MgPbSn4S6 (P2/m)

This crystal was derived from MgPbSn4Se6 (P2/m; itself made from PbSn2Se3 by substitution) by replacing Se by S.

How was it computed?
The geometry is from PBEsol (our DFT code, 420 eV cutoff) under symmetry constraints. Values from the machine-learned potential MACE-MPA-0 follow a separate relaxation.

Computing times, on virtual CPUs of a shared AMD EPYC server
Method | k-points | One run
PBEsol (our DFT code) | 4×6×3 | 38 s on 1 CPU
r2SCAN (our DFT code) | 4×6×3 | 42 s on 1 CPU
ωB97X (VASP) | 2×3×2 | not given
HSE06 (VASP) | 2×3×2 | not given
MACE-MPA-0 | n/a | under 1 s on 1 CPU
One run is the wall time to compute the 12-atom cell from scratch, at fixed geometry with those k-points, plus any analysis of its bands, orbitals and charges, which differs between methods.

A machine-learned potential finds that this structure, once disturbed, distorts and gains at least 5 meV per atom. The formation energy's elemental references include the S8 molecule.

Where are the atoms?
The crystal is monoclinic (P2/m). Its primitive cell in JSON:
{"lattice_angstrom": [[-0.0489, 0.0, -7.053], [0.0, -4.0252, 0.0], [-9.792, 0.0, -0.0208]], "species": ["Mg", "S", "S", "S", "S", "S", "S", "Sn", "Sn", "Sn", "Sn", "Pb"], "fractional": [[0.0, 0.0, 0.0], [0.1463, 0.5, 0.1542], [0.3067, 0.0, 0.8402], [0.0, 0.0, 0.5], [0.6933, 0.0, 0.1598], [0.8537, 0.5, 0.8458], [0.5, 0.5, 0.5], [0.1634, 0.5, 0.6729], [0.3277, 0.0, 0.3331], [0.6723, 0.0, 0.6669], [0.8366, 0.5, 0.3271], [0.5, 0.5, 0.0]]}

What does the calculation predict?
Formation energy (eV/atom): PBEsol gives −0.616, MACE-MPA-0 gives −0.558
Volume per atom (Å³): PBEsol gives 23.17, MACE-MPA-0 gives 24.45
Bulk modulus (GPa): PBEsol gives 60, MACE-MPA-0 gives 51
Shear modulus (GPa): PBEsol gives 29, MACE-MPA-0 gives 22

It has no band gap in PBEsol. ωB97X typically makes a semiconductor's gap 4.2 eV too wide. The hybrid ωB97X in the program VASP disagrees on the band gap, giving 1.71 eV.

What is known of its stability?
At 0 K, PBEsol finds no imaginary vibration at the zone centre, though r2SCAN in our DFT code finds it unstable, with imaginary vibration at the zone centre (down to 76i cm⁻¹).